Relaxed structures: InGa2Al2Sb5

Films of InGa2Al2Sb5 with (11-20) faces were cut to different thicknesses. Each has the bulk's composition, and bare surfaces. Indices refer to the conventional cell of the ordered crystal (R3m). The in-plane lattice was held at the bulk's, and all atoms relaxed.

InGa2Al2Sb5 (R3m), relaxed in PBE (VASP):
{"group": "R3m", "cell": {"a": 4.46, "c": 54.632}, "sites": [["Al", "3a", 0, 0, 0.0019], ["Al", "3a", 0, 0, 0.4007], ["Ga", "3a", 0, 0, 0.1979], ["Ga", "3a", 0, 0, 0.7994], ["In", "3a", 0, 0, 0.6003], ["Sb", "3a", 0, 0, 0.0514], ["Sb", "3a", 0, 0, 0.247], ["Sb", "3a", 0, 0, 0.4501], ["Sb", "3a", 0, 0, 0.6527], ["Sb", "3a", 0, 0, 0.8487]]}

The (11-20) surface of InGa2Al2Sb5 (R3m), 4.5 Å film, relaxed in PBE (VASP):
20
Lattice="18.3919 0 0 -1.0814 7.6483 0 0 0 15.2298" pbc="T T F"
Sb 4.634 1.817 6.042
Sb 0.064 6.229 6.224
Sb 12.063 0.201 6.258
Sb 15.279 3.205 6.25
Sb 7.758 4.863 6.259
Ga 6.922 2.512 7.251
Ga 10.116 5.546 7.331
In 2.576 7.097 7.302
Al 14.404 0.914 7.357
Al 17.604 3.944 7.364
Al 18.145 0.12 7.865
Ga 10.657 1.722 7.899
In 3.117 3.273 7.928
Al 13.863 4.738 7.873
Ga 6.381 6.337 7.978
Sb 8.299 1.039 8.971
Sb 0.605 2.405 9.005
Sb 11.522 4.025 8.972
Sb 14.738 7.029 8.98
Sb 4.094 5.641 9.188

The (11-20) surface of InGa2Al2Sb5 (R3m), 6.7 Å film, relaxed in PBE (VASP):
30
Lattice="18.3919 0 0 -1.0814 7.6483 0 0 0 17.4596" pbc="T T F"
Sb 4.463 2.027 6.082
Sb 11.853 0.42 6.279
Sb 15.07 3.434 6.282
Sb 7.622 5.002 6.277
Sb -0.198 6.467 6.272
In 2.551 7.058 6.828
Ga 6.956 2.48 6.937
Al 14.37 0.951 7.021
Al 17.58 3.973 7.039
Ga 10.146 5.551 6.972
Sb 8.322 0.986 8.73
Ga 11.04 1.348 8.73
Sb 0.623 2.43 8.73
In 3.53 2.804 8.73
Sb 11.535 4.046 8.73
Al 14.249 4.344 8.73
Sb 4.117 5.611 8.73
Ga 6.832 5.915 8.73
Sb 14.695 7.058 8.73
Al -0.98 7.371 8.73
Al 14.37 0.951 10.438
Al 17.58 3.973 10.421
Ga 6.956 2.48 10.522
Ga 10.146 5.551 10.487
In 2.551 7.058 10.632
Sb 11.853 0.42 11.181
Sb 15.07 3.434 11.177
Sb 7.622 5.002 11.183
Sb -0.198 6.467 11.188
Sb 4.463 2.027 11.377

The (11-20) surface of InGa2Al2Sb5 (R3m), 8.9 Å film, relaxed in PBE (VASP):
40
Lattice="18.3919 0 0 -1.0814 7.6483 0 0 0 19.6895" pbc="T T F"
Sb 4.497 2 5.941
Sb -0.199 6.469 6.245
Sb 11.878 0.402 6.276
Sb 15.05 3.429 6.264
Sb 7.61 5.015 6.274
In 2.509 7.135 6.921
Ga 6.899 2.53 7.013
Al 14.343 0.993 7.149
Al 17.51 4.031 7.14
Ga 10.09 5.594 7.099
In 3.411 2.919 8.45
Ga 10.944 1.427 8.612
Al 14.153 4.435 8.615
Ga 6.702 6.028 8.623
Al -1.019 7.466 8.623
Sb 8.26 1.058 8.797
Sb 0.561 2.501 8.793
Sb 11.465 4.093 8.825
Sb 4.028 5.673 8.813
Sb 14.677 7.109 8.826
Sb 12.006 0.269 10.864
Sb 4.568 1.849 10.877
Sb 15.218 3.285 10.863
Sb 7.719 4.882 10.892
Sb 0.021 6.325 10.896
Al 14.694 0.611 11.074
Ga 7.242 2.204 11.067
Al -0.479 3.642 11.067
Ga 10.403 5.251 11.078
In 2.871 6.744 11.24
Al 18.051 0.207 12.549
Al 13.803 4.818 12.54
Ga 10.631 1.769 12.59
Ga 6.358 6.354 12.677
In 3.049 3.311 12.768
Sb 8.151 1.191 13.415
Sb 0.341 2.645 13.444
Sb 11.337 4.226 13.413
Sb 14.509 7.253 13.426
Sb 3.956 5.824 13.748
